Computed properties of Mn2Au10AlIn (I4/mmm)

Mn2Au10AlIn was modelled from MnAu5In (P4/mmm) by replacing 50% of the In by Al in an ordered pattern.

How was it computed?
PBEsol: plane-wave DFT (VASP), gave the structure
MACE-MPA-0: machine-learned potential, relaxed for itself

Computing times, on virtual CPUs of a shared Intel Xeon server
Method | k-points | One run
PBEsol (VASP) | 5×5×5 | not given
TASK (VASP) | 5×5×5 | not given
r2SCAN (VASP) | 5×5×5 | not given
MACE-MPA-0 | n/a | under 1 s on 1 CPU
PBEsol+DMFT (w2dynamics) | 6×6×6 | 12 min on 8 CPUs
One run is the wall time to compute the 14-atom cell from scratch, at fixed geometry with those k-points, plus any analysis of its bands, orbitals and charges, which differs between methods. DMFT's k-points and times are for primitive cells, which can have fewer atoms, and one run covers its bands and all the iterations of its loop.

The formation energy's elemental references include antiferromagnetic fcc Mn. The anisotropy is the energy with the spins across an axis, as a mean over such directions, less that with them along it. Here that axis is the crystal's main axis of symmetry. It is the spin-orbit part alone, with no dipolar or shape energy, for a perfectly ordered crystal at 0 K, from the magnetic force theorem on a finer k-mesh than the one listed (in the first method, 12×12×12). In tests on 17 metals, PBEsol gave the measured sign for 16, but came within a factor of two for only 10. Bulk Mn2Au10AlIn was computed with parallel spins. At its relaxed geometry under PBEsol, one antiparallel start ends within 15 meV per magnetic atom, so the true order is left open.

Where are the atoms?
The crystal is tetragonal (I4/mmm). Its primitive cell in extended XYZ format, in Å:
14
Lattice="-4.0434 4.0434 0 -4.0434 -4.0434 0 4.0434 0 7.6583" pbc="T T T"
Mn 0 0 0
Mn -4.043 0 0
Al -2.022 -2.022 3.829
In -2.022 2.022 3.829
Au -2.022 2.022 7.608
Au -2.022 2.022 0.05
Au -4.002 -2.022 2.013
Au -4.085 2.022 2.013
Au 0.042 2.022 5.645
Au -0.042 -2.022 5.645
Au -6.065 0.042 2.013
Au -2.022 -0.042 2.013
Au 2.022 0.042 5.645
Au -2.022 -0.042 5.645

What does the calculation predict?
Formation energy (eV/atom): PBEsol gives −0.055, MACE-MPA-0 gives −0.089
Spin moment per atom (μB): PBEsol gives 0.61
Volume per atom (Å³): PBEsol gives 17.89, MACE-MPA-0 gives 19.06
Magnetocrystalline anisotropy (positive for an easy axis), in meV/atom: PBEsol gives −0.134

It has no band gap in PBEsol, and the states at the Fermi level are mainly Au d and Mn d. Dynamical mean-field theory (PBEsol+DMFT in w2dynamics; U = 6 eV and J = 0.76 eV on Mn d) describes the paramagnet at 600 K. Such results depend on U and J. The paramagnet is a metal whose carriers scatter strongly off the large moments of Mn, so no mass enhancement is given. It has unscreened d moments of up to 3.9 μB.

What is known of its stability?
At 0 K, MACE-MPA-0 finds no imaginary vibration in a supercell of 56 atoms.